LiTaIrGa (F-43m)

This crystal was built from LiTaIrAl (F-43m) by replacing Al by Ga.

The geometry is from r2SCAN (VASP, 520 eV cutoff) under symmetry constraints. Single-point runs followed with the hybrid HSE06 (VASP).

Computing times, on virtual CPUs of a shared Intel Xeon server
Method | k-points | One run
r2SCAN (VASP) | 9×9×9 | not given
SCAN (GPAW) | 9×9×9 | 56 s on 2 CPUs
MVS (VASP) | 9×9×9 | not given
HSE06 (VASP) | 4×4×4 | not given
RPA@r2SCAN (VASP) | n/a | not given
One run is the wall time to compute the 4-atom cell from scratch, at fixed geometry with those k-points, plus any analysis of its bands, orbitals and charges, which differs between methods. Semilocal runs correct the energies, forces and stresses of HSE06 (VASP) for a coarse k-mesh, and a single run's time leaves them out. The RPA's time for a cell covers about twenty starts of its program, on the primitive cell and several k-meshes, which count as one run.

Spin-orbit coupling is left out of the gap, though the crystal holds Ir. A mobility here is the drift mobility that phonons alone allow, with no impurities, defects or alloy disorder; a Hall mobility can be 0.6 to 2 times that. It is from the Boltzmann equation at the r2SCAN geometry, with bands fitted to a separate HSE06 run and spin–orbit coupling added. The phonons and couplings are PBEsol's, as the program for them takes no meta-GGA. The phonons are adjusted to match the speeds of sound and zone-centre vibrations of r2SCAN (VASP), and PBEsol's permittivity is lowered by a rule tuned to measured ones. In tests with r2SCAN the mobility was 0.7 to 1.2 times the highest measured one for the purest crystals (Si, Ge, GaAs and InP). Across 33 crystals this ratio was typically 1.3, as it was with PBEsol, and between 0.8 and 5 in four cases out of five. A change of under about 10% can be numerical. For holes, two kinds of valley lie so close in energy that HSE06's usual error could change the mobility greatly. The HSE06 k-mesh is coarse, which can put its gap about 0.05 eV off.

The crystal is cubic, F-43m (No. 216), with a = 6.120 Å. Its sites are Li 4a (0, 0, 0); Ga 4d (1/4, 1/4, 3/4); Ta 4c (1/4, 1/4, 1/4); Ir 4b (0, 0, 1/2).

Property | r2SCAN | HSE06
Band gap (eV) | 1.07 | 1.47
Formation energy (eV/atom) | −0.677 | n/a
Volume per atom (Å³) | 14.33 | n/a
Electron mobility at 300 K (mean over directions), in cm²/(V s) | 294 | n/a

In r2SCAN the gap is indirect; the valence edge is mainly Ir d, Ir p and Ga p; the conduction edge is mainly Ta d. PBEsol+SOC in the program GPAW disagrees on the band gap, giving 0.53 eV.

At 0 K, r2SCAN finds no imaginary vibration at the zone centre. The RPA's numerical error is about 5 meV per atom in a crystal with a clear gap and 15 in one without, or at times three times that, so it doesn't resolve smaller differences. In RPA@r2SCAN (VASP), at the r2SCAN geometry, this crystal's formation energy from the elements is −0.618 eV/atom.